Relaxed structures: CdZnSnSe4

In CdZnSnSe4, every Zn atom was replaced by Co or Ni. Each began in the structure of CdZnSnSe4, and the atoms and the lattice relaxed within its symmetry.

CdZnSnSe4 (I-4), relaxed in SCAN+rVV10 (VASP):
{"group": "I-4", "cell": {"a": 5.785, "c": 11.193}, "sites": [["Cd", "2a", 0, 0, 0], ["Se", "8g", 0.2298, 0.2549, 0.3568], ["Sn", "2b", 0, 0, 0.5], ["Zn", "2d", 0, 0.5, 0.75]]}

CdZnSnSe4 (I-4), relaxed in r2SCAN+rVV10 (our DFT code):
{"group": "I-4", "cell": {"a": 5.79, "c": 11.183}, "sites": [["Cd", "2a", 0, 0, 0], ["Se", "8g", 0.2293, 0.2545, 0.3572], ["Sn", "2b", 0, 0, 0.5], ["Zn", "2d", 0, 0.5, 0.75]]}

CdZnSnSe4 (I-4), relaxed in r2SCAN0 (VASP):
{"group": "I-4", "cell": {"a": 5.817, "c": 11.241}, "sites": [["Cd", "2a", 0, 0, 0], ["Se", "8g", 0.2313, 0.2492, 0.3602], ["Sn", "2b", 0, 0, 0.5], ["Zn", "2d", 0, 0.5, 0.75]]}

CdZnSnSe4 (I-4), relaxed in WC (SIESTA):
{"group": "I-4", "cell": {"a": 5.766, "c": 11.169}, "sites": [["Cd", "2a", 0, 0, 0], ["Se", "8g", 0.2231, 0.2658, 0.3532], ["Sn", "2b", 0, 0, 0.5], ["Zn", "2d", 0, 0.5, 0.75]]}

CdCoSnSe4 (I-4), spin-polarized, not the ground state, relaxed in PBEsol (our DFT code):
{"group": "I-4", "cell": {"a": 5.766, "c": 10.957}, "sites": [["Cd", "2a", 0, 0, 0], ["Co", "2d", 0, 0.5, 0.75], ["Se", "8g", 0.2413, 0.2486, 0.3514], ["Sn", "2b", 0, 0, 0.5]]}

CdCoSnSe4 (I-4), spin-polarized, not the ground state, relaxed in HSE06 (our DFT code):
{"group": "I-4", "cell": {"a": 5.861, "c": 11.289}, "sites": [["Cd", "2a", 0, 0, 0], ["Co", "2d", 0, 0.5, 0.75], ["Se", "8g", 0.2349, 0.2466, 0.3598], ["Sn", "2b", 0, 0, 0.5]]}

CdCoSnSe4 (I-4), spin-polarized, not the ground state, relaxed in r2SCAN0 (VASP):
{"group": "I-4", "cell": {"a": 5.823, "c": 11.238}, "sites": [["Cd", "2a", 0, 0, 0], ["Co", "2d", 0, 0.5, 0.75], ["Se", "8g", 0.2328, 0.2476, 0.3602], ["Sn", "2b", 0, 0, 0.5]]}

CdNiSnSe4 (I-4), spin-polarized, not the ground state, relaxed in PBEsol (our DFT code):
{"group": "I-4", "cell": {"a": 5.72, "c": 10.835}, "sites": [["Cd", "2a", 0, 0, 0], ["Ni", "2d", 0, 0.5, 0.75], ["Se", "8g", 0.2393, 0.2516, 0.3481], ["Sn", "2b", 0, 0, 0.5]]}

CdNiSnSe4 (I-4), spin-polarized, not the ground state, relaxed in SCAN+rVV10 (VASP):
{"group": "I-4", "cell": {"a": 5.79, "c": 10.806}, "sites": [["Cd", "2a", 0, 0, 0], ["Ni", "2d", 0, 0.5, 0.75], ["Se", "8g", 0.2367, 0.25, 0.3508], ["Sn", "2b", 0, 0, 0.5]]}

CdNiSnSe4 (I-4), spin-polarized, not the ground state, relaxed in r2SCAN+rVV10 (our DFT code):
{"group": "I-4", "cell": {"a": 5.798, "c": 10.778}, "sites": [["Cd", "2a", 0, 0, 0], ["Ni", "2d", 0, 0.5, 0.75], ["Se", "8g", 0.2359, 0.2498, 0.3511], ["Sn", "2b", 0, 0, 0.5]]}

CdNiSnSe4 (I-4), spin-polarized, not the ground state, relaxed in WC (SIESTA):
{"group": "I-4", "cell": {"a": 5.755, "c": 10.783}, "sites": [["Cd", "2a", 0, 0, 0], ["Ni", "2d", 0, 0.5, 0.75], ["Se", "8g", 0.2347, 0.2584, 0.3453], ["Sn", "2b", 0, 0, 0.5]]}

CdNiSnSe4 (I-4), held on the lattice of CdZnSnSe4, spin-polarized, relaxed in r2SCAN (our DFT code):
{"group": "I-4", "cell": {"a": 5.842, "c": 11.276}, "sites": [["Cd", "2a", 0, 0, 0], ["Ni", "2d", 0, 0.5, 0.75], ["Se", "8g", 0.2417, 0.757, 0.6437], ["Sn", "2b", 0, 0, 0.5]]}

CdNiSnSe4 (I-4), held on the lattice of CdZnSnSe4, spin-polarized, relaxed in PBEsol (our DFT code):
{"group": "I-4", "cell": {"a": 5.758, "c": 11.138}, "sites": [["Cd", "2a", 0, 0, 0], ["Ni", "2d", 0, 0.5, 0.75], ["Se", "8g", 0.2449, 0.2453, 0.3519], ["Sn", "2b", 0, 0, 0.5]]}
